Relaxed structures: ZnSiN2

One point defect at a time was put into ZnSiN2: N vacancy (next to 1 Si); N interstitial; Cu interstitial. The perfect cell has 28 atoms. Its lattice was held, and the atoms relaxed.

A neutral N vacancy (next to 1 Si) in ZnSiN2 (R3m), 28-atom cell, spin-polarized, relaxed in PBE (VASP):
{"group": "R3", "cell": {"a": 8.164, "c": 15.69}, "sites": [["N", "3a", 0, 0, 0.1923], ["N", "9b", 0.0485, 0.239, 0.8592], ["N", "9b", 0.0588, 0.2497, 0.3378], ["N", "9b", 0.1397, 0.7156, 0.1878], ["N", "9b", 0.1445, 0.7259, 0.6708], ["Si", "3a", 0, 0, 0.563], ["Si", "9b", 0.0488, 0.2393, 0.2311], ["Si", "9b", 0.1433, 0.7151, 0.564], ["Zn", "3a", 0, 0, 0.053], ["Zn", "9b", 0.0394, 0.2018, 0.7165], ["Zn", "9b", 0.1482, 0.7248, 0.0528]]}

A neutral N interstitial in ZnSiN2 (R3m), 28-atom cell, relaxed in PBE (VASP):
29
Lattice="-1.5394 -4.6284 -5.077 4.1905 -3.0856 4.742 -3.7628 -1.5428 5.7471" pbc="T T T"
N 0.054 -3.091 -1.693
N 0.025 -6.181 -1.607
N -2.553 -4.631 -1.286
Si 0.29 -3.091 -0.028
Si 0.215 -6.185 0.083
N 2.13 -6.062 0.39
Si -2.375 -4.622 0.376
Si -5.115 -6.094 0.667
N -0.522 -4.53 0.749
N -0.429 -1.585 0.678
N -1.089 -7.152 0.958
N -3.351 -6.08 1.07
Zn 2.378 -6.203 2.462
Zn 2.321 -3.063 2.502
Zn -0.281 -1.539 2.828
Zn -0.245 -7.683 2.949
Zn -0.289 -4.587 2.851
Zn -3.005 -3.058 3.144
Zn -2.934 -6.208 3.194
N 1.593 -4.662 3.372
N -1.144 -3.057 3.713
N -1.064 -6.115 3.768
Si 1.953 -4.732 5.011
Si -0.831 -6.116 5.42
Si -1.064 -2.978 5.39
N 1.021 -6.167 5.789
N 1.737 -3.277 5.894
N -1.674 -4.6 6.129
N 0.422 -4.597 8.815

A neutral Cu interstitial in ZnSiN2 (R3m), 28-atom cell, relaxed in PBE (VASP):
{"group": "R3", "cell": {"a": 8.164, "c": 15.69}, "sites": [["Cu", "3a", 0, 0, 0.7924], ["N", "3a", 0, 0, 0.1887], ["N", "3a", 0, 0, 0.6688], ["N", "9b", 0.0475, 0.2298, 0.3353], ["N", "9b", 0.0488, 0.2472, 0.8601], ["N", "9b", 0.1384, 0.7047, 0.6712], ["N", "9b", 0.1428, 0.7128, 0.1912], ["Si", "3a", 0, 0, 0.5632], ["Si", "9b", 0.0507, 0.2356, 0.2294], ["Si", "9b", 0.1381, 0.7132, 0.5658], ["Zn", "3a", 0, 0, 0.0563], ["Zn", "9b", 0.0506, 0.2606, 0.7114], ["Zn", "9b", 0.1446, 0.7132, 0.0575]]}
